Relaxed structures: Pb4Sn3S6Se

In Pb4Sn3S6Se, one Pb atom in 12 (site 1 of 4) was replaced by Cd or Au. All runs used one cell of 42 atoms, in which the atoms and the lattice relaxed.

Pb4Sn3S6Se (Cm), relaxed in r2SCAN (our DFT code):
{"group": "Cm", "cell": {"a": 14.043, "b": 4.192, "c": 12.804, "beta": 97.29}, "sites": [["Pb", "2a", 0.0888, 0.5, 0.2906], ["Pb", "2a", 0.2247, 0.5, 0.8634], ["Pb", "2a", 0.2963, 0, 0.1438], ["Pb", "2a", 0.3741, 0.5, 0.4317], ["S", "2a", 0.0212, 0.5, 0.4916], ["S", "2a", 0.0929, 0, 0.7687], ["S", "2a", 0.1542, 0.5, 0.0627], ["S", "2a", 0.2356, 0, 0.342], ["S", "2a", 0.379, 0, 0.9149], ["S", "2a", 0.4487, 0.5, 0.1946], ["Se", "2a", 0.3051, 0.5, 0.6371], ["Sn", "2a", 0.0117, 0, 0.008], ["Sn", "2a", 0.1488, 0, 0.58], ["Sn", "2a", 0.4409, 0, 0.7265]]}

Pb4Sn3S6Se (Cm), relaxed in PBEsol (our DFT code):
{"group": "Cm", "cell": {"a": 13.792, "b": 4.134, "c": 12.534, "beta": 96.66}, "sites": [["Pb", "2a", 0.0871, 0.5, 0.2882], ["Pb", "2a", 0.2276, 0.5, 0.8621], ["Pb", "2a", 0.2966, 0, 0.1428], ["Pb", "2a", 0.3755, 0.5, 0.4264], ["S", "2a", 0.0204, 0.5, 0.4965], ["S", "2a", 0.0895, 0, 0.7737], ["S", "2a", 0.1529, 0.5, 0.0641], ["S", "2a", 0.2322, 0, 0.3492], ["S", "2a", 0.3791, 0, 0.918], ["S", "2a", 0.4456, 0.5, 0.198], ["Se", "2a", 0.3041, 0.5, 0.6368], ["Sn", "2a", 0.0125, 0, 0.0028], ["Sn", "2a", 0.1529, 0, 0.5758], ["Sn", "2a", 0.4461, 0, 0.7212]]}

Pb4Sn3S6Se (Cm), relaxed in r2SCAN+rVV10 (our DFT code):
{"group": "Cm", "cell": {"a": 13.944, "b": 4.168, "c": 12.676, "beta": 97.04}, "sites": [["Pb", "2a", 0.0884, 0.5, 0.2898], ["Pb", "2a", 0.2257, 0.5, 0.8629], ["Pb", "2a", 0.2964, 0, 0.1429], ["Pb", "2a", 0.3743, 0.5, 0.4298], ["S", "2a", 0.0208, 0.5, 0.4938], ["S", "2a", 0.0921, 0, 0.7701], ["S", "2a", 0.1535, 0.5, 0.0638], ["S", "2a", 0.2347, 0, 0.3441], ["S", "2a", 0.379, 0, 0.9161], ["S", "2a", 0.4478, 0.5, 0.1957], ["Se", "2a", 0.3048, 0.5, 0.6373], ["Sn", "2a", 0.0119, 0, 0.0063], ["Sn", "2a", 0.1499, 0, 0.5785], ["Sn", "2a", 0.4426, 0, 0.7245]]}

Pb4Sn3S6Se (Cm), relaxed in HSE06 (our DFT code):
{"group": "Cm", "cell": {"a": 14.03, "b": 4.198, "c": 12.654, "beta": 96.61}, "sites": [["Pb", "2a", 0.0886, 0.5, 0.2873], ["Pb", "2a", 0.2252, 0.5, 0.8596], ["Pb", "2a", 0.2959, 0, 0.1414], ["Pb", "2a", 0.3728, 0.5, 0.4283], ["S", "2a", 0.0198, 0.5, 0.4965], ["S", "2a", 0.0934, 0, 0.7715], ["S", "2a", 0.156, 0.5, 0.0665], ["S", "2a", 0.2355, 0, 0.345], ["S", "2a", 0.3805, 0, 0.9186], ["S", "2a", 0.4496, 0.5, 0.1977], ["Se", "2a", 0.3053, 0.5, 0.6395], ["Sn", "2a", 0.0108, 0, 0.0051], ["Sn", "2a", 0.147, 0, 0.5767], ["Sn", "2a", 0.4416, 0, 0.7219]]}

Pb4Sn3S6Se (Cm), relaxed in HSEsol+SOC (our DFT code):
{"group": "Cm", "cell": {"a": 13.777, "b": 4.133, "c": 12.43, "beta": 96.21}, "sites": [["Pb", "2a", 0.0868, 0.5, 0.2868], ["Pb", "2a", 0.2269, 0.5, 0.8602], ["Pb", "2a", 0.2961, 0, 0.1416], ["Pb", "2a", 0.3725, 0.5, 0.4262], ["S", "2a", 0.0203, 0.5, 0.4997], ["S", "2a", 0.0908, 0, 0.7733], ["S", "2a", 0.1547, 0.5, 0.0668], ["S", "2a", 0.2335, 0, 0.3489], ["S", "2a", 0.3814, 0, 0.9199], ["S", "2a", 0.4481, 0.5, 0.1981], ["Se", "2a", 0.3047, 0.5, 0.6387], ["Sn", "2a", 0.0117, 0, 0.0023], ["Sn", "2a", 0.1495, 0, 0.5743], ["Sn", "2a", 0.4452, 0, 0.7188]]}

Pb4Sn3S6Se (Cm), relaxed in optB88-vdW (CP2K):
{"group": "Cm", "cell": {"a": 14.251, "b": 4.27, "c": 13.031, "beta": 96.87}, "sites": [["Pb", "2a", 0.0881, 0.5, 0.2905], ["Pb", "2a", 0.2261, 0.5, 0.8636], ["Pb", "2a", 0.2975, 0, 0.145], ["Pb", "2a", 0.3739, 0.5, 0.4309], ["S", "2a", 0.0197, 0.5, 0.4903], ["S", "2a", 0.0916, 0, 0.7708], ["S", "2a", 0.1553, 0.5, 0.0619], ["S", "2a", 0.2342, 0, 0.3435], ["S", "2a", 0.3785, 0, 0.9155], ["S", "2a", 0.4476, 0.5, 0.1963], ["Se", "2a", 0.304, 0.5, 0.6356], ["Sn", "2a", 0.0125, 0, 0.0072], ["Sn", "2a", 0.1502, 0, 0.5792], ["Sn", "2a", 0.4428, 0, 0.7255]]}

Cd substituting for Pb (site 1 of 4) in Pb4Sn3S6Se (Cm), 1 in 12, relaxed in r2SCAN (our DFT code):
42
Lattice="6.9702 -6.2716 -0.0638 -6.9702 -6.2716 0.0638 1.3835 0 -12.7411" pbc="T T T"
S 2.866 -6.272 -11.729
S 3.019 -10.39 -11.64
S 3.019 -2.154 -11.64
Pb 5.031 -8.368 -11.049
Pb -1.996 -6.272 -10.994
Pb 5.031 -4.176 -11.049
S -0.226 -8.372 -9.786
S 6.784 -6.272 -9.813
S -0.226 -4.171 -9.786
Sn 1.819 -10.448 -9.271
Sn 1.819 -2.096 -9.271
Sn 1.758 -6.272 -9.215
Se 3.605 -8.339 -8.131
Se -3.337 -6.272 -8.074
Se 3.605 -4.204 -8.131
Sn -1.301 -8.364 -7.37
Sn 5.683 -6.272 -7.429
Sn -1.301 -4.179 -7.37
S 0.397 -6.272 -6.273
S 0.407 -10.449 -6.238
S 0.407 -2.094 -6.238
Pb 2.337 -8.364 -5.499
Pb -4.649 -6.272 -5.451
Pb 2.337 -4.179 -5.499
S 4.25 -6.272 -4.384
S -2.801 -8.37 -4.307
S -2.801 -4.173 -4.307
Pb -0.87 -10.463 -3.669
Pb -0.838 -6.272 -3.68
Pb -0.87 -2.08 -3.669
S 1.168 -8.19 -2.42
S -5.98 -6.272 -2.427
S 1.168 -4.353 -2.42
Cd 3.079 -6.272 -2.011
Pb -3.97 -8.406 -1.781
Pb -3.97 -4.137 -1.781
S 4.753 -8.148 -0.93
S 4.753 -4.395 -0.93
S -1.999 -6.272 -0.779
Sn 6.649 -6.272 -0.234
Sn -0.094 -8.255 -0.094
Sn -0.094 -4.288 -0.094

Cd substituting for Pb (site 1 of 4) in Pb4Sn3S6Se (Cm), 1 in 12, relaxed in PBEsol (our DFT code):
42
Lattice="6.8784 -6.1839 -0.0628 -6.8784 -6.1839 0.0628 1.3662 0 -12.4491" pbc="T T T"
S 2.874 -6.184 -11.49
S 2.91 -10.285 -11.437
S 2.91 -2.083 -11.437
Pb 4.922 -8.242 -10.795
Pb 4.922 -4.125 -10.795
Pb -1.972 -6.184 -10.715
S 6.689 -6.184 -9.664
S -0.196 -8.257 -9.626
S -0.196 -4.111 -9.626
Sn 1.726 -10.302 -8.999
Sn 1.703 -6.184 -8.98
Sn 1.726 -2.066 -8.999
Se 3.556 -8.231 -7.95
Se 3.556 -4.137 -7.95
Se -3.316 -6.184 -7.887
Sn 5.57 -6.184 -7.213
Sn -1.321 -8.25 -7.143
Sn -1.321 -4.118 -7.143
S 0.399 -10.301 -6.154
S 0.4 -6.184 -6.166
S 0.399 -2.067 -6.154
Pb 2.308 -8.237 -5.304
Pb -4.585 -6.184 -5.263
Pb 2.308 -4.131 -5.304
S -2.714 -8.249 -4.303
S 4.21 -6.184 -4.321
S -2.714 -4.118 -4.303
Pb -0.783 -6.184 -3.563
Pb -0.808 -10.305 -3.541
Pb -0.808 -2.063 -3.541
S 1.164 -8.094 -2.414
S -5.859 -6.184 -2.401
S 1.164 -4.274 -2.414
Cd 3.051 -6.184 -1.92
Pb -3.888 -8.281 -1.733
Pb -3.888 -4.087 -1.733
S 4.73 -8.08 -0.915
S 4.73 -4.287 -0.915
S -2.012 -6.184 -0.773
Sn 6.65 -6.184 -0.132
Sn -0.131 -8.19 -0.043
Sn -0.131 -4.178 -0.043

Cd substituting for Pb (site 1 of 4) in Pb4Sn3S6Se (Cm), 1 in 12, relaxed in r2SCAN+rVV10 (our DFT code):
42
Lattice="6.9301 -6.2368 -0.0605 -6.9301 -6.2368 0.0605 1.371 0 -12.5847" pbc="T T T"
S 2.875 -6.237 -11.635
S 2.963 -10.342 -11.527
S 2.963 -2.131 -11.527
Pb 4.984 -8.317 -10.904
Pb 4.984 -4.156 -10.904
Pb -1.988 -6.237 -10.849
S -0.225 -8.324 -9.692
S 6.735 -6.237 -9.713
S -0.225 -4.15 -9.692
Sn 1.776 -10.389 -9.13
Sn 1.739 -6.237 -9.09
Sn 1.776 -2.085 -9.13
Se 3.578 -8.293 -8.037
Se -3.333 -6.237 -7.983
Se 3.578 -4.181 -8.037
Sn 5.634 -6.237 -7.305
Sn -1.307 -8.319 -7.25
Sn -1.307 -4.154 -7.25
S 0.404 -10.388 -6.192
S 0.403 -6.237 -6.242
S 0.404 -2.085 -6.192
Pb 2.33 -8.312 -5.394
Pb -4.623 -6.237 -5.357
Pb 2.33 -4.162 -5.394
S -2.768 -8.323 -4.297
S 4.224 -6.237 -4.334
S -2.768 -4.15 -4.297
Pb -0.846 -10.397 -3.601
Pb -0.815 -6.237 -3.624
Pb -0.846 -2.076 -3.601
S 1.155 -8.158 -2.418
S -5.929 -6.237 -2.41
S 1.155 -4.316 -2.418
Cd 3.05 -6.237 -1.936
Pb -3.933 -8.352 -1.747
Pb -3.933 -4.122 -1.747
S 4.743 -8.121 -0.923
S 4.743 -4.353 -0.923
S -2.007 -6.237 -0.795
Sn 6.649 -6.237 -0.184
Sn -0.106 -8.235 -0.073
Sn -0.106 -4.239 -0.073

Cd substituting for Pb (site 1 of 4) in Pb4Sn3S6Se (Cm), 1 in 12, relaxed in HSE06 (our DFT code):
42
Lattice="6.9554 -6.2779 -0.0232 -6.9554 -6.2779 0.0232 1.3074 0 -12.6306" pbc="T T T"
S 2.781 -6.278 -11.656
S 2.945 -10.402 -11.559
S 2.945 -2.154 -11.559
Pb 4.926 -8.394 -10.892
Pb -2.087 -6.278 -10.87
Pb 4.926 -4.162 -10.892
S -0.274 -8.384 -9.726
S 6.749 -6.278 -9.741
S -0.274 -4.172 -9.726
Sn 1.731 -10.463 -9.142
Sn 1.731 -2.093 -9.142
Sn 1.675 -6.278 -9.048
Se 3.576 -8.338 -8.065
Se -3.363 -6.278 -8.051
Se 3.576 -4.218 -8.065
Sn -1.335 -8.37 -7.278
Sn 5.639 -6.278 -7.331
Sn -1.335 -4.186 -7.278
S 0.396 -6.278 -6.291
S 0.417 -10.449 -6.231
S 0.417 -2.106 -6.231
Pb 2.307 -8.385 -5.421
Pb -4.67 -6.278 -5.393
Pb 2.307 -4.171 -5.421
S -2.805 -8.383 -4.317
S 4.239 -6.278 -4.348
S -2.805 -4.173 -4.317
Pb -0.901 -10.486 -3.633
Pb -0.86 -6.278 -3.609
Pb -0.901 -2.07 -3.633
S -5.975 -6.278 -2.48
S 1.146 -8.198 -2.417
S 1.146 -4.358 -2.417
Cd 3.045 -6.278 -1.967
Pb -3.984 -8.424 -1.766
Pb -3.984 -4.132 -1.766
S 4.727 -8.154 -0.918
S 4.727 -4.402 -0.918
S -2.006 -6.278 -0.832
Sn 6.607 -6.278 -0.181
Sn -0.099 -8.247 -0.061
Sn -0.099 -4.309 -0.061

Cd substituting for Pb (site 1 of 4) in Pb4Sn3S6Se (Cm), 1 in 12, relaxed in HSEsol+SOC (our DFT code):
42
Lattice="6.8517 -6.1854 -0.0208 -6.8517 -6.1854 0.0208 1.2843 0 -12.4277" pbc="T T T"
S 2.75 -6.185 -11.46
S 2.858 -10.272 -11.398
S 2.858 -2.098 -11.398
Pb 4.845 -8.267 -10.741
Pb -2.048 -6.185 -10.71
Pb 4.845 -4.104 -10.741
S -0.255 -8.264 -9.589
S 6.643 -6.185 -9.604
S -0.255 -4.106 -9.589
Sn 1.672 -10.306 -8.978
Sn 1.672 -2.064 -8.978
Sn 1.635 -6.185 -8.904
Se 3.509 -8.224 -7.925
Se -3.33 -6.185 -7.91
Se 3.509 -4.146 -7.925
Sn 5.534 -6.185 -7.199
Sn -1.343 -8.248 -7.132
Sn -1.343 -4.123 -7.132
S 0.388 -10.301 -6.161
S 0.367 -6.185 -6.188
S 0.388 -2.07 -6.161
Pb 2.271 -8.259 -5.321
Pb -4.592 -6.185 -5.302
Pb 2.271 -4.112 -5.321
S -2.74 -8.259 -4.294
S 4.182 -6.185 -4.278
S -2.74 -4.112 -4.294
Pb -0.864 -10.335 -3.572
Pb -0.814 -6.185 -3.551
Pb -0.864 -2.036 -3.572
S 1.137 -8.079 -2.374
S -5.873 -6.185 -2.431
S 1.137 -4.292 -2.374
Cd 3.005 -6.185 -1.914
Pb -3.908 -8.299 -1.751
Pb -3.908 -4.072 -1.751
S 4.677 -8.054 -0.891
S 4.677 -4.316 -0.891
S -1.991 -6.185 -0.806
Sn 6.573 -6.185 -0.128
Sn -0.115 -8.148 -0.04
Sn -0.115 -4.222 -0.04

Cd substituting for Pb (site 1 of 4) in Pb4Sn3S6Se (Cm), 1 in 12, relaxed in optB88-vdW (CP2K):
42
Lattice="7.0867 -6.382 -0.0604 -7.0867 -6.382 0.0604 1.3988 0 -12.9199" pbc="T T T"
S 2.923 -6.382 -11.902
S 3.02 -10.6 -11.836
S 3.02 -2.164 -11.836
Pb 5.076 -8.505 -11.213
Pb 5.076 -4.259 -11.213
Pb -2.036 -6.382 -11.143
S -0.232 -8.526 -9.964
S 6.876 -6.382 -9.99
S -0.232 -4.238 -9.964
Sn 1.804 -10.633 -9.379
Sn 1.804 -2.131 -9.379
Sn 1.767 -6.382 -9.348
Se 3.662 -8.49 -8.232
Se -3.405 -6.382 -8.176
Se 3.662 -4.274 -8.232
Sn -1.344 -8.516 -7.455
Sn 5.75 -6.382 -7.506
Sn -1.344 -4.248 -7.455
S 0.425 -10.631 -6.319
S 0.417 -6.382 -6.348
S 0.425 -2.133 -6.319
Pb 2.386 -8.504 -5.553
Pb 2.386 -4.26 -5.553
Pb -4.71 -6.382 -5.511
S -2.82 -8.521 -4.408
S 4.331 -6.382 -4.433
S -2.82 -4.243 -4.408
Pb -0.858 -10.647 -3.708
Pb -0.821 -6.382 -3.72
Pb -0.858 -2.117 -3.708
S 1.199 -8.331 -2.478
S -6.057 -6.382 -2.485
S 1.199 -4.433 -2.478
Cd 3.129 -6.382 -1.999
Pb -4.023 -8.549 -1.83
Pb -4.023 -4.215 -1.83
S 4.827 -8.314 -0.928
S 4.827 -4.45 -0.928
S -2.084 -6.382 -0.787
Sn 6.829 -6.382 -0.183
Sn -0.12 -8.438 -0.089
Sn -0.12 -4.326 -0.089

Au substituting for Pb (site 1 of 4) in Pb4Sn3S6Se (Cm), 1 in 12, relaxed in r2SCAN (our DFT code) (doubtful: the cells may differ in a second way, such as a distortion that only some of them made, so their differences needn't come from the stated change):
42
Lattice="7.0914 -6.2416 -0.0911 -7.0914 -6.2416 0.0911 1.4558 0 -12.502" pbc="T T T"
S 2.999 -10.406 -11.511
S 2.937 -6.242 -11.496
S 2.999 -2.077 -11.511
Pb 5.141 -8.277 -10.828
Pb 5.141 -4.206 -10.828
Pb -1.941 -6.242 -10.699
S 6.869 -6.242 -9.757
S -0.252 -8.344 -9.624
S -0.252 -4.139 -9.624
Sn 1.879 -10.387 -9.007
Sn 1.865 -6.242 -9.028
Sn 1.879 -2.096 -9.007
Se 3.607 -8.337 -8.027
Se 3.607 -4.146 -8.027
Se -3.442 -6.242 -7.916
Sn 5.851 -6.242 -7.257
Sn -1.283 -8.333 -7.163
Sn -1.283 -4.15 -7.163
S 0.375 -10.441 -6.254
S 0.375 -2.042 -6.254
S 0.323 -6.242 -6.201
Pb 2.404 -8.298 -5.277
Pb 2.404 -4.185 -5.277
Pb -4.666 -6.242 -5.214
S 4.151 -6.242 -4.573
S -2.881 -8.338 -4.278
S -2.881 -4.145 -4.278
Pb -0.797 -10.382 -3.511
Pb -0.803 -6.242 -3.511
Pb -0.797 -2.101 -3.511
S 0.928 -8.343 -2.498
S 0.928 -4.14 -2.498
S -6.058 -6.242 -2.372
Au 4.222 -6.242 -2.175
Pb -3.98 -8.406 -1.688
Pb -3.98 -4.077 -1.688
S -2.153 -10.447 -0.776
S -2.178 -6.242 -0.79
S -2.153 -2.036 -0.776
Sn -0.119 -8.285 -0.056
Sn 6.975 -6.242 -0.109
Sn -0.119 -4.198 -0.056

Au substituting for Pb (site 1 of 4) in Pb4Sn3S6Se (Cm), 1 in 12, relaxed in PBEsol (our DFT code) (doubtful: the cells may differ in a second way, such as a distortion that only some of them made, so their differences needn't come from the stated change):
42
Lattice="6.9137 -6.1811 -0.0501 -6.9137 -6.1811 0.0501 1.349 0 -12.3654" pbc="T T T"
Sn 8.092 -6.181 -12.407
S 2.896 -10.304 -11.404
S 2.896 -2.058 -11.404
S 2.809 -6.181 -11.35
Pb 4.878 -8.207 -10.678
Pb 4.878 -4.155 -10.678
Pb -2.016 -6.181 -10.598
S 6.7 -6.181 -9.656
S -0.233 -8.261 -9.574
S -0.233 -4.101 -9.574
Sn 1.677 -10.279 -8.856
Sn 1.677 -6.181 -8.872
Sn 1.677 -2.084 -8.856
Se 3.526 -8.255 -7.91
Se -3.363 -6.181 -7.853
Se 3.526 -4.107 -7.91
Sn 5.578 -6.181 -7.12
Sn -1.382 -8.244 -7.043
Sn -1.382 -4.118 -7.043
S 0.386 -10.321 -6.219
S 0.386 -2.041 -6.219
S 0.336 -6.181 -6.146
Pb 2.267 -8.218 -5.174
Pb -4.626 -6.181 -5.171
Pb 2.267 -4.144 -5.174
S 4.085 -6.181 -4.523
S -2.752 -8.243 -4.331
S -2.752 -4.119 -4.331
Pb -0.799 -10.268 -3.483
Pb -0.799 -6.181 -3.468
Pb -0.799 -2.094 -3.483
S 0.961 -8.261 -2.486
S 0.961 -4.101 -2.486
S -5.858 -6.181 -2.415
Au 4.15 -6.181 -2.124
Pb -3.936 -8.314 -1.699
Pb -3.936 -4.048 -1.699
S -2.078 -10.342 -0.788
S -2.086 -6.181 -0.792
S -2.078 -2.02 -0.788
Sn -0.161 -8.197 -0.02
Sn -0.161 -4.165 -0.02

Au substituting for Pb (site 1 of 4) in Pb4Sn3S6Se (Cm), 1 in 12, relaxed in r2SCAN+rVV10 (our DFT code) (doubtful: the cells may differ in a second way, such as a distortion that only some of them made, so their differences needn't come from the stated change):
42
Lattice="6.9875 -6.2134 -0.0644 -6.9875 -6.2134 0.0644 1.3882 0 -12.4412" pbc="T T T"
S 2.934 -10.365 -11.455
S 2.934 -2.062 -11.455
S 2.865 -6.213 -11.444
Pb 4.993 -8.245 -10.761
Pb 4.993 -4.181 -10.761
Pb -1.987 -6.213 -10.659
S 6.761 -6.213 -9.704
S -0.251 -8.309 -9.59
S -0.251 -4.118 -9.59
Sn 1.764 -6.213 -8.962
Sn 1.768 -10.336 -8.937
Sn 1.768 -2.09 -8.937
Se 3.55 -8.3 -7.972
Se 3.55 -4.127 -7.972
Se -3.398 -6.213 -7.887
Sn 5.699 -6.213 -7.194
Sn -1.335 -8.292 -7.117
Sn -1.335 -4.135 -7.117
S 0.374 -10.39 -6.24
S 0.328 -6.213 -6.185
S 0.374 -2.036 -6.24
Pb 2.327 -8.26 -5.233
Pb -4.643 -6.213 -5.197
Pb 2.327 -4.166 -5.233
S 4.109 -6.213 -4.555
S -2.815 -8.297 -4.298
S -2.815 -4.13 -4.298
Pb -0.804 -10.331 -3.498
Pb -0.805 -6.213 -3.501
Pb -0.804 -2.096 -3.498
S 0.949 -8.296 -2.483
S 0.949 -4.131 -2.483
S -5.95 -6.213 -2.392
Au 4.121 -6.213 -2.152
Pb -3.953 -8.367 -1.696
Pb -3.953 -4.06 -1.696
S -2.114 -10.401 -0.788
S -2.113 -6.213 -0.794
S -2.114 -2.025 -0.788
Sn 6.845 -6.213 -0.069
Sn -0.138 -8.237 -0.048
Sn -0.138 -4.19 -0.048

Au substituting for Pb (site 1 of 4) in Pb4Sn3S6Se (Cm), 1 in 12, relaxed in HSE06 (our DFT code) (doubtful: the cells may differ in a second way, such as a distortion that only some of them made, so their differences needn't come from the stated change):
42
Lattice="7.1007 -6.2283 -0.062 -7.1007 -6.2283 0.062 1.4069 0 -12.4627" pbc="T T T"
S 2.958 -10.389 -11.485
S 2.877 -6.228 -11.454
S 2.958 -2.068 -11.485
Pb 5.099 -8.259 -10.763
Pb 5.099 -4.198 -10.763
Pb -1.988 -6.228 -10.664
S 6.851 -6.228 -9.707
S -0.292 -8.336 -9.614
S -0.292 -4.121 -9.614
Sn 1.839 -10.367 -8.956
Sn 1.821 -6.228 -8.981
Sn 1.839 -2.09 -8.956
Se 3.586 -8.315 -8.002
Se 3.586 -4.142 -8.002
Se -3.495 -6.228 -7.925
Sn 5.829 -6.228 -7.214
Sn -1.302 -8.318 -7.145
Sn -1.302 -4.139 -7.145
S 0.352 -10.422 -6.268
S 0.352 -2.034 -6.268
S 0.313 -6.228 -6.199
Pb 2.409 -8.271 -5.248
Pb -4.681 -6.228 -5.207
Pb 2.409 -4.186 -5.248
S 4.154 -6.228 -4.527
S -2.906 -8.319 -4.292
S -2.906 -4.138 -4.292
Pb -0.81 -10.347 -3.495
Pb -0.816 -6.228 -3.492
Pb -0.81 -2.11 -3.495
S 0.907 -8.332 -2.494
S 0.907 -4.125 -2.494
S -6.108 -6.228 -2.404
Au 4.234 -6.228 -2.107
Pb -3.997 -8.377 -1.695
Pb -3.997 -4.079 -1.695
S -2.171 -10.397 -0.8
S -2.191 -6.228 -0.81
S -2.171 -2.059 -0.8
Sn 6.99 -6.228 -0.066
Sn -0.121 -8.271 -0.038
Sn -0.121 -4.185 -0.038

Au substituting for Pb (site 1 of 4) in Pb4Sn3S6Se (Cm), 1 in 12, relaxed in optB88-vdW (CP2K) (doubtful: the cells may differ in a second way, such as a distortion that only some of them made, so their differences needn't come from the stated change):
42
Lattice="7.198 -6.3607 -0.0728 -7.198 -6.3607 0.0728 1.4426 0 -12.7201" pbc="T T T"
S 3.022 -10.611 -11.724
S 2.951 -6.361 -11.686
S 3.022 -2.111 -11.724
Pb 5.177 -8.434 -11.006
Pb 5.177 -4.288 -11.006
Pb -2.008 -6.361 -10.895
S 6.947 -6.361 -9.934
S -0.27 -8.504 -9.83
S -0.27 -4.217 -9.83
Sn 1.841 -6.361 -9.167
Sn 1.86 -10.582 -9.14
Sn 1.86 -2.139 -9.14
Se 3.649 -8.495 -8.148
Se -3.513 -6.361 -8.064
Se 3.649 -4.226 -8.148
Sn -1.339 -8.495 -7.273
Sn 5.902 -6.361 -7.346
Sn -1.339 -4.227 -7.273
S 0.379 -10.63 -6.352
S 0.379 -2.091 -6.352
S 0.331 -6.361 -6.293
Pb 2.44 -8.451 -5.356
Pb 2.44 -4.271 -5.356
Pb -4.733 -6.361 -5.319
S 4.212 -6.361 -4.617
S -2.911 -8.49 -4.395
S -2.911 -4.231 -4.395
Pb -0.803 -10.582 -3.575
Pb -0.801 -6.361 -3.573
Pb -0.803 -2.139 -3.575
S 0.949 -8.515 -2.571
S 0.949 -4.206 -2.571
S -6.151 -6.361 -2.466
Au 4.227 -6.361 -2.158
Pb -4.057 -8.56 -1.744
Pb -4.057 -4.161 -1.744
S -2.226 -10.64 -0.803
S -2.227 -6.361 -0.806
S -2.226 -2.081 -0.803
Sn 7.075 -6.361 -0.081
Sn -0.123 -8.444 -0.043
Sn -0.123 -4.277 -0.043
